Relaxed structures: GeTe

Biaxial strain was applied to GeTe in the (0001) plane. Positive strain is tensile. The atoms and the rest of the lattice relaxed, so that the only stress is the imposed one.

GeTe (R3m), +0.8% biaxial strain in the (0001) plane, relaxed in PBEsol (VASP):
{"group": "R3m", "cell": {"a": 4.196, "c": 10.409}, "sites": [["Ge", "3a", 0, 0, 0.9984], ["Te", "3a", 0, 0, 0.5226]]}

GeTe (R3m), +1.6% biaxial strain in the (0001) plane, relaxed in PBEsol (VASP):
{"group": "R3m", "cell": {"a": 4.23, "c": 10.334}, "sites": [["Ge", "3a", 0, 0, 0.9985], ["Te", "3a", 0, 0, 0.5225]]}

GeTe (R3m), +1.6% biaxial strain in the (0001) plane, other dimensions held, relaxed in PBEsol (VASP):
{"group": "R3m", "cell": {"a": 4.23, "c": 10.484}, "sites": [["Ge", "3a", 0, 0, 0.9974], ["Te", "3a", 0, 0, 0.5236]]}
